Relaxed structures: Hg2SeTe

The Se and Te atoms of Hg2SeTe were arranged in different patterns on the sites that they share. All patterns used one cell of 16 atoms with 8 of these sites, and the atoms and the lattice relaxed.

Hg2SeTe (P-4m2), relaxed in r2SCAN (VASP):
{"group": "P-4m2", "cell": {"a": 4.526, "c": 6.361}, "sites": [["Hg", "2g", 0, 0.5, 0.265], ["Se", "1c", 0.5, 0.5, 0.5], ["Te", "1a", 0, 0, 0]]}

Hg2SeTe (C2), relaxed in r2SCAN (VASP):
{"group": "C2", "cell": {"a": 9.043, "b": 25.427, "c": 6.388, "beta": 134.92}, "sites": [["Hg", "4c", 0.2273, 0.5025, 0.9706], ["Hg", "4c", 0.2275, 0.8855, 0.4856], ["Hg", "4c", 0.2313, 0.2526, 0.9775], ["Hg", "4c", 0.2481, 0.627, 0.4811], ["Se", "2a", 0, 0.5644, 0], ["Se", "2b", 0, 0.1893, 0.5], ["Se", "2b", 0, 0.4394, 0.5], ["Se", "2b", 0, 0.9489, 0.5], ["Te", "2a", 0, 0.0648, 0], ["Te", "2a", 0, 0.3216, 0], ["Te", "2a", 0, 0.8168, 0], ["Te", "2b", 0, 0.6904, 0.5]]}

Hg2SeTe (C2), relaxed in PBEsol (VASP):
{"group": "C2", "cell": {"a": 8.966, "b": 25.229, "c": 6.334, "beta": 134.92}, "sites": [["Hg", "4c", 0.232, 0.5025, 0.9799], ["Hg", "4c", 0.2334, 0.2525, 0.979], ["Hg", "4c", 0.2337, 0.8855, 0.4882], ["Hg", "4c", 0.2484, 0.6271, 0.4812], ["Se", "2a", 0, 0.5645, 0], ["Se", "2b", 0, 0.1894, 0.5], ["Se", "2b", 0, 0.4406, 0.5], ["Se", "2b", 0, 0.9475, 0.5], ["Te", "2a", 0, 0.0649, 0], ["Te", "2a", 0, 0.3212, 0], ["Te", "2a", 0, 0.817, 0], ["Te", "2b", 0, 0.6903, 0.5]]}
